Relaxed structures: Pt6Cu5As

Films of Pt6Cu5As with (001) faces were cut to different thicknesses. Each has the bulk's composition, and bare surfaces. Indices refer to the conventional cell of the ordered crystal (Immm). The in-plane lattice was held at the bulk's, and all atoms relaxed.

Pt6Cu5As (Immm), relaxed in PBEsol:
{"group": "Immm", "cell": {"a": 3.959, "b": 6.979, "c": 11.758}, "sites": [["As", "2c", 0, 0, 0.5], ["Cu", "2b", 0, 0.5, 0.5], ["Cu", "4i", 0, 0, 0.1608], ["Cu", "4j", 0, 0.5, 0.1834], ["Pt", "4g", 0, 0.2623, 0], ["Pt", "8l", 0, 0.2408, 0.3346]]}

The (001) surface of Pt6Cu5As (Immm), 5.9 Å film, relaxed in r2SCAN:
12
Lattice="7.0042 0 0 0 3.9859 0 0 0 17.3129" pbc="T T F"
Cu 0 1.993 6.392
Pt 1.664 0 6.787
Pt 5.34 0 6.787
Cu 3.502 1.993 6.768
As 0 0 8.656
Cu 3.502 0 8.656
Pt 1.679 1.993 8.656
Pt 5.326 1.993 8.656
Pt 1.664 0 10.526
Pt 5.34 0 10.526
Cu 3.502 1.993 10.545
Cu 0 1.993 10.92

The (001) surface of Pt6Cu5As (Immm), 5.9 Å film, relaxed in PBEsol:
12
Lattice="6.9793 0 0 0 3.9588 0 0 0 17.3129" pbc="T T F"
Cu 0 1.979 6.448
Pt 1.679 0 6.797
Pt 5.3 0 6.797
Cu 3.49 1.979 6.757
As 0 0 8.656
Cu 3.49 0 8.656
Pt 1.686 1.979 8.656
Pt 5.293 1.979 8.656
Pt 1.679 0 10.516
Pt 5.3 0 10.516
Cu 3.49 1.979 10.555
Cu 0 1.979 10.865

The (001) surface of Pt6Cu5As (Immm), 11.8 Å film, relaxed in r2SCAN:
24
Lattice="7.0042 0 0 0 3.9859 0 0 0 23.192" pbc="T T F"
Cu 0 1.993 6.415
Pt 1.716 0 6.775
Pt 5.288 0 6.775
Cu 3.502 1.993 6.778
As 0 0 8.598
Cu 3.502 0 8.678
Pt 1.652 1.993 8.653
Pt 5.353 1.993 8.653
Cu 3.502 1.993 10.528
Pt 1.665 0 10.599
Pt 5.339 0 10.599
Cu 0 1.993 10.843
Cu 3.502 0 12.349
Pt 1.837 1.993 12.593
Pt 5.167 1.993 12.593
Cu 0 0 12.664
Pt 1.851 0 14.539
Pt 5.154 0 14.539
Cu 0 1.993 14.514
As 3.502 1.993 14.594
Cu 0 0 16.414
Pt 1.786 1.993 16.417
Pt 5.218 1.993 16.417
Cu 3.502 0 16.777

The (001) surface of Pt6Cu5As (Immm), 11.8 Å film, relaxed in PBEsol:
24
Lattice="6.9793 0 0 0 3.9588 0 0 0 23.192" pbc="T T F"
Cu 0 1.979 6.47
Pt 1.724 0 6.798
Pt 5.255 0 6.798
Cu 3.49 1.979 6.793
As 0 0 8.617
Cu 3.49 0 8.697
Pt 1.654 1.979 8.67
Pt 5.326 1.979 8.67
Cu 3.49 1.979 10.542
Pt 1.666 0 10.609
Pt 5.313 0 10.609
Cu 0 1.979 10.823
Cu 3.49 0 12.369
Cu 0 0 12.65
Pt 1.824 1.979 12.583
Pt 5.156 1.979 12.583
Pt 1.836 0 14.522
Pt 5.143 0 14.522
Cu 0 1.979 14.495
As 3.49 1.979 14.575
Cu 0 0 16.399
Pt 1.766 1.979 16.394
Pt 5.214 1.979 16.394
Cu 3.49 0 16.722

The (001) surface of Pt6Cu5As (Immm), 17.6 Å film, relaxed in r2SCAN:
36
Lattice="7.0042 0 0 0 3.9859 0 0 0 29.0711" pbc="T T F"
Cu 0 1.993 6.406
Pt 1.728 0 6.761
Pt 5.276 0 6.761
Cu 3.502 1.993 6.763
As 0 0 8.565
Pt 1.654 1.993 8.641
Pt 5.35 1.993 8.641
Cu 3.502 0 8.675
Cu 3.502 1.993 10.525
Pt 1.652 0 10.583
Pt 5.352 0 10.583
Cu 0 1.993 10.825
Cu 3.502 0 12.322
Pt 1.825 1.993 12.586
Pt 5.179 1.993 12.586
Cu 0 0 12.66
Pt 1.86 0 14.536
Pt 5.144 0 14.536
Cu 0 1.993 14.536
As 3.502 1.993 14.536
Cu 0 0 16.411
Pt 1.825 1.993 16.485
Pt 5.179 1.993 16.485
Cu 3.502 0 16.75
Cu 0 1.993 18.246
Pt 1.652 0 18.488
Pt 5.352 0 18.488
Cu 3.502 1.993 18.546
Cu 3.502 0 20.396
Pt 1.654 1.993 20.43
Pt 5.35 1.993 20.43
As 0 0 20.506
Pt 1.728 0 22.311
Pt 5.276 0 22.311
Cu 3.502 1.993 22.308
Cu 0 1.993 22.665

The (001) surface of Pt6Cu5As (Immm), 17.6 Å film, relaxed in PBEsol:
36
Lattice="6.9793 0 0 0 3.9588 0 0 0 29.0711" pbc="T T F"
Cu 0 1.979 6.479
Pt 1.731 0 6.802
Pt 5.248 0 6.802
Cu 3.49 1.979 6.794
As 0 0 8.607
Cu 3.49 0 8.71
Pt 1.658 1.979 8.674
Pt 5.321 1.979 8.674
Pt 1.655 0 10.609
Pt 5.325 0 10.609
Cu 3.49 1.979 10.556
Cu 0 1.979 10.822
Cu 3.49 0 12.359
Pt 1.81 1.979 12.593
Pt 5.169 1.979 12.593
Cu 0 0 12.665
Pt 1.848 0 14.536
Pt 5.131 0 14.536
Cu 0 1.979 14.536
As 3.49 1.979 14.536
Cu 0 0 16.406
Pt 1.81 1.979 16.479
Pt 5.169 1.979 16.479
Cu 3.49 0 16.712
Cu 0 1.979 18.249
Pt 1.655 0 18.462
Pt 5.325 0 18.462
Cu 3.49 1.979 18.515
Cu 3.49 0 20.361
Pt 1.658 1.979 20.397
Pt 5.321 1.979 20.397
As 0 0 20.464
Pt 1.731 0 22.269
Pt 5.248 0 22.269
Cu 3.49 1.979 22.277
Cu 0 1.979 22.592
